Relaxed structures: Ti3PdAl2

Films of Ti3PdAl2 with (100) faces were cut to different thicknesses. Each has the bulk's composition, and bare surfaces. Indices refer to the conventional cell of the ordered crystal (Cmmm). On the tetragonal axes of the simpler crystal in which Al and Pd aren't told apart, (100) is of the type {110}. The in-plane lattice was held at the bulk's, and all atoms relaxed.

The (100) surface of Ti3PdAl2 (Cmmm), 3.8 Å film, relaxed in r2SCAN:
12
Lattice="4.1756 0 0 0 11.8361 0 0 0 14.8933" pbc="T T F"
Al 2.088 3.837 6.449
Ti 0 5.918 6.356
Al 2.088 7.999 6.449
Ti 0 1.942 6.569
Ti 0 9.894 6.569
Pd 2.088 0 7.014
Pd 2.088 5.918 7.88
Ti 0 3.976 8.324
Ti 0 7.86 8.324
Al 2.088 2.081 8.445
Al 2.088 9.755 8.445
Ti 0 0 8.537

The (100) surface of Ti3PdAl2 (Cmmm), 3.8 Å film, relaxed in PBEsol:
12
Lattice="4.1584 0 0 0 11.744 0 0 0 14.8933" pbc="T T F"
Ti 0 5.872 6.334
Al 2.079 3.801 6.436
Al 2.079 7.943 6.436
Ti 0 1.868 6.613
Ti 0 9.876 6.613
Pd 2.079 0 7.004
Pd 2.079 5.872 7.889
Ti 0 4.004 8.28
Ti 0 7.74 8.28
Al 2.079 2.071 8.458
Al 2.079 9.673 8.458
Ti 0 0 8.56

The (100) surface of Ti3PdAl2 (Cmmm), 5.7 Å film, relaxed in r2SCAN:
18
Lattice="4.1756 0 0 0 11.8361 0 0 0 16.7867" pbc="T T F"
Ti 0 1.93 6.436
Ti 0 9.906 6.436
Al 2.088 3.97 6.566
Ti 0 5.918 6.578
Al 2.088 7.866 6.566
Pd 2.088 0 6.661
Ti 0 0 8.393
Al 2.088 1.925 8.393
Ti 0 3.815 8.393
Pd 2.088 5.918 8.393
Ti 0 8.021 8.393
Al 2.088 9.911 8.393
Pd 2.088 0 10.125
Al 2.088 3.97 10.221
Ti 0 5.918 10.208
Al 2.088 7.866 10.221
Ti 0 1.93 10.351
Ti 0 9.906 10.351

The (100) surface of Ti3PdAl2 (Cmmm), 5.7 Å film, relaxed in PBEsol:
18
Lattice="4.1584 0 0 0 11.744 0 0 0 16.7867" pbc="T T F"
Ti 0 1.904 6.472
Ti 0 9.84 6.472
Pd 2.079 0 6.648
Al 2.079 3.936 6.56
Ti 0 5.872 6.609
Al 2.079 7.808 6.56
Ti 0 0 8.393
Al 2.079 1.902 8.393
Ti 0 3.789 8.393
Pd 2.079 5.872 8.393
Ti 0 7.955 8.393
Al 2.079 9.842 8.393
Pd 2.079 0 10.139
Al 2.079 3.936 10.227
Ti 0 5.872 10.178
Al 2.079 7.808 10.227
Ti 0 1.904 10.315
Ti 0 9.84 10.315

The (100) surface of Ti3PdAl2 (Cmmm), 7.6 Å film, relaxed in r2SCAN:
24
Lattice="4.1756 0 0 0 11.8361 0 0 0 18.68" pbc="T T F"
Ti 0 1.989 6.47
Al 2.088 3.998 6.516
Ti 0 5.918 6.512
Al 2.088 7.838 6.516
Ti 0 9.847 6.47
Pd 2.088 0 6.681
Ti 0 0 8.381
Al 2.088 1.935 8.364
Ti 0 3.921 8.399
Pd 2.088 5.918 8.384
Ti 0 7.915 8.399
Al 2.088 9.901 8.364
Pd 2.088 0 10.296
Ti 0 1.997 10.281
Al 2.088 3.983 10.316
Ti 0 5.918 10.299
Al 2.088 7.853 10.316
Ti 0 9.839 10.281
Pd 2.088 5.918 11.999
Ti 0 0 12.168
Al 2.088 1.92 12.164
Ti 0 3.929 12.21
Ti 0 7.907 12.21
Al 2.088 9.916 12.164

The (100) surface of Ti3PdAl2 (Cmmm), 7.6 Å film, relaxed in PBEsol:
24
Lattice="4.1584 0 0 0 11.744 0 0 0 18.68" pbc="T T F"
Ti 0 1.928 6.5
Al 2.079 3.942 6.523
Al 2.079 7.802 6.523
Ti 0 9.816 6.5
Ti 0 5.872 6.558
Pd 2.079 0 6.675
Ti 0 0 8.406
Al 2.079 1.904 8.381
Ti 0 3.882 8.404
Pd 2.079 5.872 8.371
Ti 0 7.862 8.404
Al 2.079 9.84 8.381
Pd 2.079 0 10.309
Ti 0 1.99 10.276
Al 2.079 3.968 10.299
Ti 0 5.872 10.274
Al 2.079 7.776 10.299
Ti 0 9.754 10.276
Pd 2.079 5.872 12.005
Ti 0 0 12.122
Al 2.079 1.93 12.157
Ti 0 3.944 12.18
Ti 0 7.8 12.18
Al 2.079 9.814 12.157

The (100) surface of Ti3PdAl2 (Cmmm), 9.5 Å film, relaxed in r2SCAN:
30
Lattice="4.1756 0 0 0 11.8361 0 0 0 20.5733" pbc="T T F"
Ti 0 2.017 6.465
Al 2.088 3.992 6.507
Ti 0 5.918 6.508
Al 2.088 7.844 6.507
Ti 0 9.819 6.465
Pd 2.088 0 6.701
Ti 0 0 8.376
Al 2.088 1.943 8.366
Ti 0 3.912 8.379
Pd 2.088 5.918 8.373
Ti 0 7.924 8.379
Al 2.088 9.893 8.366
Pd 2.088 0 10.287
Ti 0 2.001 10.287
Al 2.088 4.024 10.287
Ti 0 5.918 10.287
Al 2.088 7.812 10.287
Ti 0 9.835 10.287
Ti 0 0 12.197
Al 2.088 1.943 12.207
Ti 0 3.912 12.195
Pd 2.088 5.918 12.201
Ti 0 7.924 12.195
Al 2.088 9.893 12.207
Pd 2.088 0 13.872
Ti 0 2.017 14.108
Al 2.088 3.992 14.066
Ti 0 5.918 14.066
Al 2.088 7.844 14.066
Ti 0 9.819 14.108

The (100) surface of Ti3PdAl2 (Cmmm), 9.5 Å film, relaxed in PBEsol:
30
Lattice="4.1584 0 0 0 11.744 0 0 0 20.5733" pbc="T T F"
Ti 0 1.967 6.522
Al 2.079 3.95 6.516
Ti 0 5.872 6.54
Al 2.079 7.794 6.516
Ti 0 9.777 6.522
Pd 2.079 0 6.714
Ti 0 0 8.408
Al 2.079 1.924 8.394
Ti 0 3.89 8.39
Pd 2.079 5.872 8.379
Ti 0 7.854 8.39
Al 2.079 9.82 8.394
Pd 2.079 0 10.287
Ti 0 1.998 10.287
Al 2.079 4.007 10.287
Ti 0 5.872 10.287
Al 2.079 7.737 10.287
Ti 0 9.746 10.287
Ti 0 0 12.165
Al 2.079 1.924 12.18
Ti 0 3.89 12.183
Pd 2.079 5.872 12.195
Ti 0 7.854 12.183
Al 2.079 9.82 12.18
Pd 2.079 0 13.859
Ti 0 5.872 14.034
Ti 0 1.967 14.052
Al 2.079 3.95 14.057
Al 2.079 7.794 14.057
Ti 0 9.777 14.052
